Relaxed structures: NaLiZnO2

Films of NaLiZnO2 with (100) faces were cut to different thicknesses. Each has the bulk's composition, and bare surfaces. Indices refer to the conventional cell of the ordered crystal (C2/m). The in-plane lattice was held at the bulk's, and all atoms relaxed.

NaLiZnO2 (C2/m), relaxed in r2SCAN+D3(BJ):
{"group": "C2/m", "cell": {"a": 10.655, "b": 3.229, "c": 6.639, "beta": 100.44}, "sites": [["Li", "4i", 0.1818, 0, 0.5505], ["Na", "4i", 0.1816, 0, 0.1552], ["O", "4i", 0.1312, 0, 0.8141], ["O", "4i", 0.1331, 0.5, 0.4101], ["Zn", "4i", 0.042, 0.5, 0.7115]]}

The (100) surface of NaLiZnO2 (C2/m), 5.3 Å film, relaxed in HSE06:
10
Lattice="3.2614 0 0 0 6.7068 0 0 0 16.8186" pbc="T T F"
Li 1.631 2.233 6.484
Na 1.631 4.871 6.909
O 0 3.085 6.976
O 1.631 0.381 7.205
Zn 0 1.058 7.915
Zn 0 3.541 8.903
O 1.631 4.218 9.613
O 0 1.514 9.843
Na 1.631 6.435 9.91
Li 1.631 2.366 10.335

The (100) surface of NaLiZnO2 (C2/m), 5.3 Å film, relaxed in PBEsol:
10
Lattice="3.2457 0 0 0 6.7402 0 0 0 16.8186" pbc="T T F"
Li 1.623 2.248 6.48
Na 1.623 4.912 6.923
O 0 3.118 6.959
O 1.623 0.397 7.209
Zn 0 1.074 7.941
Zn 0 3.548 8.878
O 1.623 4.225 9.61
O 0 1.504 9.86
Na 1.623 6.45 9.896
Li 1.623 2.374 10.338

The (100) surface of NaLiZnO2 (C2/m), 5.3 Å film, relaxed in r2SCAN:
10
Lattice="3.2465 0 0 0 6.7025 0 0 0 16.8186" pbc="T T F"
Li 1.623 2.216 6.463
Na 1.623 4.863 6.929
O 0 3.079 6.966
O 1.623 0.378 7.218
Zn 0 1.064 7.933
Zn 0 3.533 8.885
O 1.623 4.219 9.601
O 0 1.517 9.853
Na 1.623 6.436 9.889
Li 1.623 2.38 10.356

The (100) surface of NaLiZnO2 (C2/m), 5.3 Å film, relaxed in r2SCAN+D3(BJ):
10
Lattice="3.2311 0 0 0 6.6442 0 0 0 16.8186" pbc="T T F"
Li 1.616 2.192 6.457
Na 1.616 4.819 6.913
O 0 3.058 6.963
O 1.616 0.369 7.208
Zn 0 1.048 7.938
Zn 0 3.508 8.881
O 1.616 4.187 9.611
O 0 1.498 9.856
Na 1.616 6.382 9.906
Li 1.616 2.364 10.362

The (100) surface of NaLiZnO2 (C2/m), 10.5 Å film, relaxed in HSE06:
20
Lattice="3.2614 0 0 0 6.7068 0 0 0 22.0925" pbc="T T F"
Li 1.631 2.248 6.542
Na 1.631 4.881 6.776
O 0 3.164 6.972
O 1.631 0.381 7.118
Zn 0 0.877 7.946
Zn 0 3.481 8.875
O 0 1.438 9.796
O 1.631 4.09 9.766
Li 1.631 2.238 10.348
Na 1.631 6.28 10.312
Li 0 1.307 11.744
Na 0 3.972 11.781
O 1.631 2.107 12.297
O 0 6.162 12.327
Zn 1.631 0.064 13.218
Zn 1.631 2.668 14.146
O 0 3.164 14.975
O 1.631 0.381 15.121
Na 0 5.371 15.316
Li 0 1.297 15.55

The (100) surface of NaLiZnO2 (C2/m), 10.5 Å film, relaxed in PBEsol:
20
Lattice="3.2457 0 0 0 6.7402 0 0 0 22.0925" pbc="T T F"
Li 1.623 2.312 6.557
Na 1.623 4.965 6.803
O 0 3.253 6.964
O 1.623 0.439 7.112
Zn 0 0.905 7.971
Zn 0 3.519 8.859
O 0 1.433 9.812
O 1.623 4.111 9.775
Li 1.623 2.254 10.335
Na 1.623 6.312 10.305
Li 0 1.309 11.758
Na 0 3.991 11.787
O 1.623 2.13 12.281
O 0 6.193 12.317
Zn 1.623 0.044 13.233
Zn 1.623 2.658 14.121
O 0 3.124 14.981
O 1.623 0.31 15.129
Na 0 5.338 15.289
Li 0 1.251 15.536

The (100) surface of NaLiZnO2 (C2/m), 10.5 Å film, relaxed in r2SCAN:
20
Lattice="3.2465 0 0 0 6.7025 0 0 0 22.0925" pbc="T T F"
Li 1.623 2.251 6.537
Na 1.623 4.89 6.804
O 0 3.178 6.975
O 1.623 0.392 7.123
Zn 0 0.878 7.968
Zn 0 3.488 8.869
O 0 1.429 9.809
O 1.623 4.088 9.775
Li 1.623 2.24 10.345
Na 1.623 6.28 10.313
Li 0 1.303 11.747
Na 0 3.966 11.78
O 1.623 2.114 12.284
O 0 6.158 12.318
Zn 1.623 0.055 13.224
Zn 1.623 2.665 14.124
O 0 3.151 14.97
O 1.623 0.365 15.117
Na 0 5.356 15.288
Li 0 1.292 15.555

The (100) surface of NaLiZnO2 (C2/m), 10.5 Å film, relaxed in r2SCAN+D3(BJ):
20
Lattice="3.2311 0 0 0 6.6442 0 0 0 22.0925" pbc="T T F"
Li 1.616 2.211 6.541
Na 1.616 4.831 6.807
O 0 3.136 6.982
O 1.616 0.37 7.129
Zn 0 0.854 7.983
Zn 0 3.461 8.871
O 0 1.407 9.818
O 1.616 4.058 9.779
Li 1.616 2.221 10.347
Na 1.616 6.229 10.323
Li 0 1.291 11.745
Na 0 3.927 11.77
O 1.616 2.105 12.275
O 0 6.098 12.313
Zn 1.616 0.051 13.222
Zn 1.616 2.658 14.11
O 0 3.142 14.963
O 1.616 0.376 15.111
Na 0 5.325 15.286
Li 0 1.301 15.551

The (100) surface of NaLiZnO2 (C2/m), 15.8 Å film, relaxed in HSE06:
30
Lattice="3.2614 0 0 0 6.7068 0 0 0 27.3664" pbc="T T F"
Li 1.631 2.23 6.53
Na 1.631 4.865 6.769
O 0 3.143 6.958
O 1.631 0.364 7.117
Zn 0 0.87 7.941
Zn 0 3.462 8.861
O 1.631 4.077 9.745
O 0 1.429 9.793
Li 1.631 2.225 10.346
Na 1.631 6.271 10.286
Na 0 3.943 11.75
Li 0 1.289 11.758
O 1.631 2.115 12.295
O 0 6.131 12.289
Zn 1.631 6.639 13.214
Zn 1.631 2.559 14.152
O 1.631 0.376 15.072
O 0 3.068 15.077
Li 0 1.203 15.609
Na 0 5.255 15.617
Li 1.631 0.266 17.02
Na 1.631 2.927 17.08
O 0 1.063 17.573
O 1.631 5.121 17.621
Zn 0 5.736 18.506
Zn 0 1.621 19.426
O 1.631 2.127 20.25
O 0 6.055 20.409
Na 1.631 4.333 20.597
Li 1.631 0.262 20.837

The (100) surface of NaLiZnO2 (C2/m), 15.8 Å film, relaxed in PBEsol:
30
Lattice="3.2457 0 0 0 6.7402 0 0 0 27.3664" pbc="T T F"
Li 1.623 2.308 6.551
Na 1.623 4.963 6.816
O 0 3.243 6.96
O 1.623 0.438 7.124
Zn 0 0.92 7.975
Zn 0 3.521 8.856
O 0 1.45 9.82
O 1.623 4.123 9.76
Li 1.623 2.268 10.343
Na 1.623 6.329 10.28
Li 0 1.322 11.784
Na 0 3.99 11.769
O 1.623 2.177 12.287
O 0 6.189 12.28
Zn 1.623 6.669 13.23
Zn 1.623 2.575 14.137
O 1.623 0.327 15.079
O 0 3.055 15.086
Li 0 1.182 15.583
Na 0 5.254 15.597
Li 1.623 0.235 17.023
Na 1.623 2.915 17.086
O 0 1.054 17.546
O 1.623 5.121 17.606
Zn 0 5.723 18.51
Zn 0 1.584 19.391
O 1.623 2.066 20.242
O 0 6.001 20.406
Na 1.623 4.281 20.551
Li 1.623 0.196 20.816

The (100) surface of NaLiZnO2 (C2/m), 15.8 Å film, relaxed in r2SCAN:
30
Lattice="3.2465 0 0 0 6.7025 0 0 0 27.3664" pbc="T T F"
Li 1.623 2.245 6.531
Na 1.623 4.886 6.811
O 0 3.169 6.968
O 1.623 0.389 7.133
Zn 0 0.886 7.972
Zn 0 3.485 8.862
O 0 1.439 9.816
O 1.623 4.093 9.759
Na 1.623 6.289 10.29
Li 1.623 2.246 10.352
Na 0 3.956 11.75
Li 0 1.306 11.775
O 1.623 2.151 12.291
O 0 6.144 12.277
Zn 1.623 6.622 13.227
Zn 1.623 2.57 14.139
O 1.623 0.338 15.075
O 0 3.048 15.09
Li 0 1.184 15.591
Na 0 5.236 15.617
Li 1.623 0.243 17.015
Na 1.623 2.903 17.076
O 0 1.051 17.55
O 1.623 5.099 17.608
Zn 0 5.707 18.505
Zn 0 1.604 19.394
O 1.623 2.101 20.233
O 0 6.023 20.398
Na 1.623 4.306 20.555
Li 1.623 0.245 20.835

The (100) surface of NaLiZnO2 (C2/m), 15.8 Å film, relaxed in r2SCAN+D3(BJ):
30
Lattice="3.2311 0 0 0 6.6442 0 0 0 27.3664" pbc="T T F"
Li 1.616 2.186 6.553
Na 1.616 4.809 6.829
O 0 3.109 6.992
O 1.616 0.348 7.156
Zn 0 0.843 8.003
Zn 0 3.438 8.881
O 0 1.399 9.84
O 1.616 4.044 9.78
Na 1.616 6.218 10.318
Li 1.616 2.209 10.369
Li 0 1.276 11.786
Na 0 3.9 11.757
O 1.616 2.119 12.295
O 0 6.067 12.286
Zn 1.616 6.549 13.234
Zn 1.616 2.563 14.133
O 1.616 0.349 15.071
O 0 3.046 15.081
Li 0 1.193 15.581
Na 0 5.212 15.61
Li 1.616 0.259 16.997
Na 1.616 2.894 17.049
O 0 1.069 17.527
O 1.616 5.068 17.586
Zn 0 5.674 18.486
Zn 0 1.625 19.364
O 1.616 2.12 20.211
O 0 6.003 20.375
Na 1.616 4.303 20.538
Li 1.616 0.282 20.814

The (100) surface of NaLiZnO2 (C2/m), 21.1 Å film, relaxed in HSE06:
40
Lattice="3.2614 0 0 0 6.7068 0 0 0 32.6403" pbc="T T F"
Li 1.631 2.225 6.518
Na 1.631 4.86 6.758
O 0 3.14 6.948
O 1.631 0.36 7.102
Zn 0 0.861 7.928
Zn 0 3.456 8.852
O 1.631 4.066 9.739
O 0 1.417 9.781
Li 1.631 2.214 10.334
Na 1.631 6.259 10.278
Li 0 1.275 11.745
Na 0 3.932 11.744
O 1.631 2.098 12.281
O 0 6.119 12.283
Zn 1.631 6.637 13.207
Zn 1.631 2.538 14.139
O 1.631 0.368 15.067
O 0 3.053 15.061
Li 0 1.191 15.606
Na 0 5.245 15.589
Li 1.631 0.247 17.034
Na 1.631 2.9 17.052
O 0 1.069 17.573
O 1.631 5.091 17.58
Zn 0 5.606 18.501
Zn 0 1.507 19.433
O 1.631 2.025 20.357
O 0 6.046 20.359
Li 1.631 0.162 20.895
Na 1.631 4.213 20.897
Li 0 5.93 22.306
Na 0 1.885 22.362
O 1.631 0.021 22.859
O 0 4.078 22.901
Zn 1.631 4.688 23.788
Zn 1.631 0.577 24.712
O 0 1.078 25.538
O 1.631 5.004 25.692
Na 0 3.284 25.882
Li 0 5.919 26.123

The (100) surface of NaLiZnO2 (C2/m), 21.1 Å film, relaxed in PBEsol:
40
Lattice="3.2457 0 0 0 6.7402 0 0 0 32.6403" pbc="T T F"
Li 1.623 2.315 6.55
Na 1.623 4.97 6.813
O 0 3.251 6.96
O 1.623 0.445 7.121
Zn 0 0.924 7.973
Zn 0 3.527 8.856
O 0 1.453 9.818
O 1.623 4.128 9.761
Li 1.623 2.272 10.34
Na 1.623 6.332 10.282
Li 0 1.325 11.78
Na 0 3.994 11.773
O 1.623 2.176 12.284
O 0 6.194 12.287
Zn 1.623 6.686 13.233
Zn 1.623 2.579 14.134
O 1.623 0.348 15.084
O 0 3.068 15.077
Li 0 1.198 15.591
Na 0 5.27 15.574
Li 1.623 0.246 17.049
Na 1.623 2.915 17.066
O 0 1.096 17.556
O 1.623 5.116 17.563
Zn 0 5.606 18.507
Zn 0 1.498 19.408
O 1.623 1.991 20.353
O 0 6.009 20.356
Li 1.623 0.12 20.861
Na 1.623 4.191 20.867
Li 0 5.913 22.3
Na 0 1.852 22.358
O 1.623 6.732 22.823
O 0 4.057 22.879
Zn 1.623 4.658 23.784
Zn 1.623 0.521 24.667
O 0 1 25.52
O 1.623 4.934 25.68
Na 0 3.215 25.827
Li 0 5.87 26.091

The (100) surface of NaLiZnO2 (C2/m), 21.1 Å film, relaxed in r2SCAN:
40
Lattice="3.2465 0 0 0 6.7025 0 0 0 32.6403" pbc="T T F"
Li 1.623 2.26 6.527
Na 1.623 4.9 6.804
O 0 3.186 6.965
O 1.623 0.403 7.128
Zn 0 0.896 7.969
Zn 0 3.497 8.858
O 0 1.445 9.812
O 1.623 4.103 9.757
Li 1.623 2.254 10.349
Na 1.623 6.298 10.292
Na 0 3.963 11.747
Li 0 1.312 11.77
O 1.623 2.155 12.284
O 0 6.151 12.282
Zn 1.623 6.635 13.231
Zn 1.623 2.576 14.131
O 1.623 0.351 15.081
O 0 3.056 15.077
Li 0 1.192 15.597
Na 0 5.249 15.597
Li 1.623 0.244 17.043
Na 1.623 2.89 17.044
O 0 1.085 17.56
O 1.623 5.083 17.563
Zn 0 5.563 18.509
Zn 0 1.504 19.41
O 1.623 1.988 20.359
O 0 5.984 20.356
Li 1.623 0.125 20.87
Na 1.623 4.176 20.893
Na 0 1.841 22.348
Li 0 5.885 22.292
O 1.623 6.694 22.828
O 0 4.036 22.883
Zn 1.623 4.642 23.782
Zn 1.623 0.541 24.672
O 0 1.033 25.513
O 1.623 4.954 25.676
Na 0 3.239 25.836
Li 0 5.879 26.113

The (100) surface of NaLiZnO2 (C2/m), 21.1 Å film, relaxed in r2SCAN+D3(BJ):
40
Lattice="3.2311 0 0 0 6.6442 0 0 0 32.6403" pbc="T T F"
Li 1.616 2.178 6.571
Na 1.616 4.8 6.842
O 0 3.101 7.009
O 1.616 0.339 7.17
Zn 0 0.83 8.019
Zn 0 3.427 8.898
O 1.616 4.03 9.799
O 0 1.384 9.856
Na 1.616 6.205 10.338
Li 1.616 2.194 10.384
Li 0 1.26 11.799
Na 0 3.886 11.775
O 1.616 2.1 12.308
O 0 6.052 12.309
Zn 1.616 6.542 13.254
Zn 1.616 2.547 14.144
O 1.616 0.344 15.093
O 0 3.034 15.086
Li 0 1.182 15.603
Na 0 5.203 15.604
Li 1.616 0.242 17.037
Na 1.616 2.865 17.036
O 0 1.08 17.547
O 1.616 5.034 17.554
Zn 0 5.521 18.496
Zn 0 1.526 19.386
O 1.616 2.016 20.331
O 0 5.968 20.333
Li 1.616 0.164 20.841
Na 1.616 4.183 20.865
Na 0 1.864 22.302
Li 0 5.874 22.256
O 1.616 0.04 22.785
O 0 4.038 22.842
Zn 1.616 4.641 23.743
Zn 1.616 0.594 24.622
O 0 1.085 25.47
O 1.616 4.967 25.632
Na 0 3.268 25.798
Li 0 5.89 26.07
